Computed properties of V2Rh (C2/m)

The starting structure is a calculated one from the Alexandria database (agm003295752).

How was it computed?
Our DFT code relaxed the cell in r2SCAN, with our DFT code's soft PAW datasets, plane waves to 500 eV, Gaussian smearing of 0.1 eV. A copy was also relaxed with the hybrid HSE06 (our DFT code), PBEsol (our DFT code) and the machine-learned potential PET-OMAD-S.

Computing times, on virtual CPUs of a shared AMD EPYC server
Method | k-points | One run
r2SCAN (our DFT code) | 13×13×7 | 2 min on 1 CPU
r2SCAN (GPAW) | 13×13×7 | not given
PBEsol (our DFT code) | 13×13×7 | 81 s on 1 CPU
r2SCAN+SOC (our DFT code) | 13×13×7 | 1.7 min on 4 CPUs
TM (VASP) | 13×13×7 | not given
HSE06 (our DFT code) | 12×12×7 | 44 s on 12 CPUs
HISS (our DFT code) | 12×12×7 | 51 s on 12 CPUs
PET-OMAD-S | n/a | under 1 s on 1 CPU
One run is the wall time to compute the 6-atom cell from scratch, at fixed geometry with those k-points, plus any analysis of its bands, orbitals and charges, which differs between methods.

HSE06 tends to make a metal's bands too wide and its moments too large, so a GGA is often nearer to measurement. The density of states is a broadened average over interpolated bands, and can be 20% or more from the value at the Fermi level itself.

Where are the atoms?
The crystal is monoclinic (C2/m). Its primitive cell in POSCAR format:
V2Rh
1.0
4.748 -1.4916 -0.0078
4.748 1.4916 -0.0078
-1.8787 0 5.6709
V Rh
4 2
Direct
0 0 0
0 0 0.5
0.3364 0.3364 0.1734
0.6636 0.6636 0.8266
0.3427 0.3427 0.6893
0.6573 0.6573 0.3107

What does the calculation predict?
Property | r2SCAN | HSE06 | PBEsol | PET-OMAD-S
Formation energy (eV/atom) | −0.302 | −0.387 | −0.264 | −0.268
Volume per atom (Å³) | 13.38 | 13.20 | 13.12 | 13.11
Bulk modulus (GPa) | n/a | n/a | 231 | 216
Density of states within 0.4 eV of E_F (states/eV per atom) | 0.97 | 0.62 | 1.05 | n/a
Shear modulus (GPa) | n/a | n/a | 82 | 72
Debye temperature from elasticity (K) | n/a | n/a | 436 | 409

It has no band gap in r2SCAN, and the states at the Fermi level are mainly V d and Rh d. It has none in HSE06 or HISS either.

What is known of its stability?
At 0 K, PBEsol finds no imaginary vibration at the zone centre.